Relaxed structures: TiNb2V

Films of TiNb2V with (110) faces were cut to different thicknesses. Each has the bulk's composition, and bare surfaces. The in-plane lattice was held at the bulk's, and all atoms relaxed.

TiNb2V (F-43m), relaxed in PBEsol (GPAW):
{"group": "F-43m", "cell": {"a": 6.365}, "sites": [["Nb", "4b", 0, 0, 0.5], ["Nb", "4c", 0.25, 0.25, 0.25], ["Ti", "4a", 0, 0, 0], ["V", "4d", 0.25, 0.25, 0.75]]}

The (110) surface of TiNb2V (F-43m), 4.5 Å film, spin-polarized, relaxed in r2SCAN (VASP):
8
Lattice="6.4864 0 0 0 4.5866 0 0 0 15.2522" pbc="T T F"
Nb 4.868 0 6.521
Ti 3.178 2.293 6.526
Nb 0.066 2.293 6.629
V 1.617 0 6.684
Nb 3.309 0 8.624
V 4.86 2.293 8.568
Ti 6.421 0 8.726
Nb 1.625 2.293 8.731

The (110) surface of TiNb2V (F-43m), 4.5 Å film, spin-polarized, relaxed in PBEsol (GPAW):
8
Lattice="6.3648 0 0 0 4.5006 0 0 0 15.2522" pbc="T T F"
Ti 3.126 2.25 6.462
Nb 4.824 0 6.618
Nb 0.048 2.25 6.566
V 1.55 0 6.848
V 4.732 2.25 8.404
Nb 1.642 2.25 8.634
Nb 3.23 0 8.686
Ti 6.308 0 8.79

The (110) surface of TiNb2V (F-43m), 9.0 Å film, spin-polarized, relaxed in r2SCAN (VASP):
16
Lattice="6.4864 0 0 0 4.5866 0 0 0 19.7565" pbc="T T F"
Nb 4.88 0 6.532
Ti 3.242 2.293 6.505
V 1.595 0 6.574
Nb 6.471 2.293 6.589
Nb 3.285 0 8.722
Ti 6.458 0 8.748
Nb 1.609 2.293 8.699
V 4.892 2.293 8.714
V 1.649 0 11.042
Nb 0.041 2.293 11.034
Ti 3.215 2.293 11.008
Nb 4.852 0 11.058
Nb 3.228 0 13.167
Nb 1.637 2.293 13.225
V 4.838 2.293 13.182
Ti 6.486 0 13.252

The (110) surface of TiNb2V (F-43m), 9.0 Å film, spin-polarized, relaxed in PBEsol (GPAW):
16
Lattice="6.3648 0 0 0 4.5006 0 0 0 19.7565" pbc="T T F"
Ti 3.171 2.25 6.506
Nb 4.78 0 6.576
Nb 6.354 2.25 6.637
V 1.582 0 6.684
Nb 1.585 2.25 8.726
V 4.794 2.25 8.688
Nb 3.21 0 8.762
Ti 6.347 0 8.763
Nb 4.767 0 11.031
Nb 0.028 2.25 10.995
Ti 3.165 2.25 10.994
V 1.612 0 11.069
Nb 3.172 0 13.119
V 4.764 2.25 13.072
Nb 1.598 2.25 13.18
Ti 6.354 0 13.25
